Computed properties of VNiSi (Imma)

VNiSi was modelled from NbNiSi (Imma) by replacing Nb by V.

Method
r2SCAN: meta-GGA DFT (our DFT code), gave the structure
HSE06: hybrid DFT (our DFT code), relaxed for itself

Computing times, on virtual CPUs of a shared AMD EPYC server
Method | k-points | One run
r2SCAN (our DFT code) | 10×10×10 | 58 s on 1 CPU
SCAN (VASP) | 10×10×10 | not given
HSE06 (our DFT code) | 8×8×8 | 52 s on 4 CPUs
HISS (our DFT code) | 8×8×8 | 56 s on 4 CPUs
One run is the wall time to compute the 6-atom cell from scratch, at fixed geometry with those k-points, plus any analysis of its bands, orbitals and charges, which differs between methods.

The properties listed below are for a state with no moment on Ni. The plasma energy is the unscreened one, from the bands' slopes on the Fermi surface, which was sampled on a fine grid of its own, and not on the k-mesh. It is not the plasmon's energy, which is shifted by transitions between bands. Among metals that have been measured, Drude fits to optical data mostly come within 10% of such values for simple and noble metals. They are up to about 40% lower for transition metals and their compounds, and lower still for strongly correlated ones. The mean over directions is a root mean square. The resistivity is only the part that phonons cause in a perfect, ordered crystal, by the Boltzmann equation with harmonic phonons and no thermal expansion. In tests, half of 74 compounds measured 1.1 to 2 times r2SCAN's value, or 1.2 to 2.1 times PBEsol's, in part from their defects. A quarter measured more, carbides often several times as much, and a few about a third less than was computed. The mean over directions is the inverse of the mean conductivity, and is near a polycrystal's value. HSE06 tends to make a metal's bands too wide and its moments too large, so a GGA is often nearer to measurement.

Structure
The crystal is orthorhombic (Imma). Its primitive cell in JSON:
{"lattice_angstrom": [[-2.2945, 2.3747, 3.1938], [2.2945, -2.3747, 3.1938], [2.2945, 2.3747, -3.1938]], "species": ["Si", "Si", "Ni", "Ni", "V", "V"], "fractional": [[0.5, 0.0, 0.5], [0.0, 0.0, 0.0], [0.0, 0.5, 0.0], [0.0, 0.0, 0.5], [0.381, 0.631, 0.75], [0.619, 0.369, 0.25]]}

Properties
Property | r2SCAN | HSE06
Formation energy (eV/atom) | −0.565 | −0.557
Volume per atom (Å³) | 11.60 | 11.51
Resistivity from phonons at 300 K (mean over directions), in μΩ cm | 35.9 | n/a
Drude plasma energy (mean over directions), in eV | 3.30 | n/a

It has no band gap in r2SCAN, and the states at the Fermi level are mainly V d and Ni d. It has none in HSE06 or HISS either.

Experiment
A sample of this composition has been made, with a cell that fits Pnma (Landrum et al., 1998).

Stability
At 0 K, r2SCAN finds no imaginary vibration in a supercell of 384 atoms.